Relaxed structures: NbC

A uniaxial stress strained NbC along [111]. Positive strain is tensile. The atoms and the rest of the lattice relaxed, so that the only stress is the imposed one.

NbC (F-43m), -0.75% uniaxial strain along [111], relaxed in PBE (GPAW):
{"group": "R3m", "cell": {"a": 3.424, "c": 8.302}, "sites": [["C", "3a", 0, 0, 0.0006], ["Nb", "3a", 0, 0, 0.7494]]}

NbC (F-43m), +0.75% uniaxial strain along [111], relaxed in PBE (GPAW):
{"group": "R3m", "cell": {"a": 3.406, "c": 8.428}, "sites": [["C", "3a", 0, 0, 0.0006], ["Nb", "3a", 0, 0, 0.2494]]}

NbC (F-43m), +1.5% uniaxial strain along [111], relaxed in PBE (GPAW):
{"group": "R3m", "cell": {"a": 3.398, "c": 8.49}, "sites": [["C", "3a", 0, 0, 0.0011], ["Nb", "3a", 0, 0, 0.2489]]}

NbC (F-43m), +1.5% uniaxial strain along [111], other dimensions held, relaxed in PBE (GPAW):
{"group": "R3m", "cell": {"a": 3.415, "c": 8.49}, "sites": [["C", "3a", 0, 0, 0.0008], ["Nb", "3a", 0, 0, 0.2492]]}
